SrV3O8 (P21/m)

The starting structure is that of BaV3O8 (P21/m), with Ba replaced by Sr.

VASP relaxed the atoms and the lattice in PBE+U, with PBE PAW potentials (O, V_pv, Sr_sv), a 520 eV cutoff, Gaussian smearing of 0.05 eV, U = 3.25 eV on V d and 3×4×3 k-points along the computed cell's own vectors. r2SCAN was run once at that geometry, with no U, from the same starting spins. The spins are collinear and spin–orbit coupling is left out, so no moment has an orbital part. An atom's moment is the part within a sphere round it, so the atoms' moments needn't add up to the cell's. In a test, such moments on V to Ni lay typically 0.2 to 0.4 μB from measured ordered moments. In a test, a search of spin orders like the one below ended with antiparallel spins for three in four known antiferromagnets, and with parallel ones for seven in eight ferromagnets.

Computing times, on virtual CPUs of a shared Intel Xeon server
Method | k-points | Work | Runs | Total CPU time
PBE+U (VASP) | 3×4×3 | 1 cell of 24 atoms, relaxed | 3 | 83 min
r2SCAN (VASP) | 3×4×3 | 1 cell of 24 atoms, fixed geometry | 1 | 61 min
A total includes any relaxation, mostly from another method's geometry, and further runs for band edges, spin states, other properties or references, whose cells and meshes can differ.

The PBE+U formation energy is against the pure elements, each relaxed by the same method but with no U on V. It includes the fitted corrections of Wang et al. (2021) that the Materials Project uses: −0.687 eV for each O and −1.700 eV for each V. In a test on known compounds, such values lay typically 0.05 eV per atom from measured enthalpies, and over 0.18 in one case of ten. It doesn't show whether the crystal is stable against other compounds.

Property | Method and value
Net spin moment of the 24-atom cell | PBE+U gives 2.00 μB, r2SCAN gives 1.99 μB
Formation energy | PBE+U gives −2.605 eV/atom
Volume | PBE+U gives 13.68 Å³ per atom

In PBE+U the state given has parallel spins, and a gap at the computed k-points. Its spins started with sizes of 3 μB on V. The crystal was first relaxed from a start with parallel spins, and one other pattern of signs was then tried at that geometry. The first state is the one given. The other had antiparallel spins that cancel, and lay within 1 meV per atom of V of it, above or below. So small a difference leaves the true order open. The relaxation kept the symmetry of the atoms and their starting spins. Any distortions of under 0.02 Å were then averaged out.

The crystal is monoclinic (P21/m). Its 24-atom cell in POSCAR format:
SrV3O8
1.0
7.5965 0 -0.1861
0 5.6398 0
-2.6744 0 7.7279
O V Sr
16 6 2
Direct
0.9479 0.506 0.6835
0.9479 0.994 0.6835
0.3736 0.9964 0.213
0.9382 0.25 0.9917
0.6606 0.75 0.0885
0.0521 0.006 0.3165
0.6276 0.25 0.5155
0.3022 0.75 0.7994
0.3736 0.5036 0.213
0.0521 0.494 0.3165
0.3724 0.75 0.4845
0.0618 0.75 0.0083
0.6264 0.4964 0.787
0.3394 0.25 0.9115
0.6264 0.0036 0.787
0.6978 0.25 0.2006
0.5604 0.75 0.871
0.9313 0.25 0.1952
0.7818 0.25 0.7238
0.0687 0.75 0.8048
0.2182 0.75 0.2762
0.4396 0.25 0.129
0.3137 0.25 0.5959
0.6863 0.75 0.4041

Spin moments in μB, in the same order of atoms:
PBE+U: −0.01 −0.01 −0.01 −0.01 0.00 −0.01 −0.09 0.00 −0.01 −0.01 −0.09 −0.01 −0.01 0.00 −0.01 0.00 0.05 0.05 1.01 0.05 1.01 0.05 0.00 0.00
r2SCAN: −0.01 −0.01 0.00 −0.02 0.00 −0.01 −0.11 0.00 0.00 −0.01 −0.11 −0.02 0.00 0.00 0.00 0.00 0.07 0.08 0.95 0.08 0.95 0.07 0.00 0.00